Relaxed structures: C6H18N8O6S2

In C6H18N8O6S2, every S atom was replaced by Se or Te. Each began in the structure of C6H18N8O6S2, and the atoms and the lattice relaxed within its symmetry.

C6H18N8O6S2 (P-1), relaxed in r2SCAN+D3(BJ):
{"group": "P-1", "cell": {"a": 6.916, "b": 7.127, "c": 7.817, "alpha": 112.07, "beta": 90.68, "gamma": 91.36}, "sites": [["C", "2i", 0.2171, 0.0824, 0.3473], ["C", "2i", 0.2921, 0.9021, 0.5577], ["C", "2i", 0.437, 0.5519, 0.9478], ["H", "2i", 0.0733, 0.5991, 0.8776], ["H", "2i", 0.114, 0.36, 0.4248], ["H", "2i", 0.1363, 0.4929, 0.1396], ["H", "2i", 0.1539, 0.27, 0.6064], ["H", "2i", 0.175, 0.1727, 0.1368], ["H", "2i", 0.2595, 0.9246, 0.0754], ["H", "2i", 0.3017, 0.7978, 0.2738], ["H", "2i", 0.3842, 0.6904, 0.6556], ["H", "2i", 0.397, 0.6212, 0.4155], ["N", "2i", 0.1594, 0.2536, 0.4717], ["N", "2i", 0.228, 0.0604, 0.1727], ["N", "2i", 0.2715, 0.9218, 0.3895], ["N", "2i", 0.3545, 0.7211, 0.5407], ["O", "2i", 0.0474, 0.4245, 0.1951], ["O", "2i", 0.2824, 0.6298, 0.0261], ["O", "2i", 0.4949, 0.5538, 0.7988], ["S", "2i", 0.2457, 0.0816, 0.764]]}

C6H18N8O6S2 (P-1), relaxed in rVV10:
{"group": "P-1", "cell": {"a": 6.961, "b": 7.175, "c": 7.854, "alpha": 111.89, "beta": 90.47, "gamma": 91.54}, "sites": [["C", "2i", 0.2164, 0.0838, 0.3474], ["C", "2i", 0.2913, 0.9021, 0.558], ["C", "2i", 0.437, 0.5521, 0.9481], ["H", "2i", 0.0755, 0.6013, 0.878], ["H", "2i", 0.1119, 0.3616, 0.4245], ["H", "2i", 0.1348, 0.4934, 0.14], ["H", "2i", 0.1518, 0.2717, 0.6068], ["H", "2i", 0.1724, 0.1735, 0.1356], ["H", "2i", 0.2582, 0.9261, 0.0739], ["H", "2i", 0.3004, 0.7988, 0.2738], ["H", "2i", 0.3836, 0.6896, 0.656], ["H", "2i", 0.3971, 0.6212, 0.4155], ["N", "2i", 0.1579, 0.2551, 0.4716], ["N", "2i", 0.227, 0.0616, 0.1719], ["N", "2i", 0.2711, 0.9231, 0.3898], ["N", "2i", 0.3539, 0.7211, 0.5409], ["O", "2i", 0.0458, 0.4229, 0.1953], ["O", "2i", 0.2813, 0.6301, 0.0269], ["O", "2i", 0.4942, 0.5544, 0.7979], ["S", "2i", 0.244, 0.0817, 0.7641]]}

C6H18N8O6Se2 (P-1), relaxed in rVV10:
{"group": "P-1", "cell": {"a": 6.995, "b": 7.191, "c": 7.99, "alpha": 68.05, "beta": 89.06, "gamma": 89.98}, "sites": [["C", "2i", 0.2207, 0.0842, 0.6488], ["C", "2i", 0.2926, 0.8943, 0.4473], ["C", "2i", 0.4345, 0.5522, 0.0506], ["H", "2i", 0.0717, 0.6036, 0.1197], ["H", "2i", 0.116, 0.3637, 0.572], ["H", "2i", 0.1339, 0.4944, 0.8612], ["H", "2i", 0.1511, 0.2718, 0.393], ["H", "2i", 0.1783, 0.1786, 0.8543], ["H", "2i", 0.2643, 0.9291, 0.9179], ["H", "2i", 0.3033, 0.7968, 0.7257], ["H", "2i", 0.3823, 0.68, 0.3513], ["H", "2i", 0.4008, 0.6136, 0.5887], ["N", "2i", 0.1602, 0.2556, 0.5261], ["N", "2i", 0.2349, 0.0652, 0.8201], ["N", "2i", 0.2742, 0.9202, 0.6098], ["N", "2i", 0.356, 0.7127, 0.4648], ["O", "2i", 0.0494, 0.421, 0.8086], ["O", "2i", 0.2793, 0.6311, 0.9712], ["O", "2i", 0.4884, 0.5539, 0.1991], ["Se", "2i", 0.2376, 0.086, 0.2219]]}

C6H18N8O6Te2 (P-1), relaxed in rVV10 (doubtful: two programs disagree under rVV10):
{"group": "P-1", "cell": {"a": 7.125, "b": 7.251, "c": 8.235, "alpha": 68.67, "beta": 87.69, "gamma": 87.63}, "sites": [["C", "2i", 0.2241, 0.0746, 0.6523], ["C", "2i", 0.2957, 0.8767, 0.4608], ["C", "2i", 0.4309, 0.5509, 0.05], ["H", "2i", 0.0649, 0.6012, 0.1191], ["H", "2i", 0.1233, 0.3553, 0.5793], ["H", "2i", 0.1362, 0.4898, 0.8651], ["H", "2i", 0.159, 0.2638, 0.4044], ["H", "2i", 0.1781, 0.1728, 0.8501], ["H", "2i", 0.2611, 0.9222, 0.9131], ["H", "2i", 0.3038, 0.7869, 0.7293], ["H", "2i", 0.3795, 0.659, 0.3689], ["H", "2i", 0.4008, 0.5964, 0.5989], ["N", "2i", 0.1668, 0.2463, 0.534], ["N", "2i", 0.2348, 0.0572, 0.8178], ["N", "2i", 0.2773, 0.9082, 0.616], ["N", "2i", 0.3563, 0.6935, 0.4792], ["O", "2i", 0.0575, 0.4147, 0.8159], ["O", "2i", 0.2767, 0.6265, 0.9737], ["O", "2i", 0.4793, 0.5534, 0.1943], ["Te", "2i", 0.2405, 0.0823, 0.2128]]}
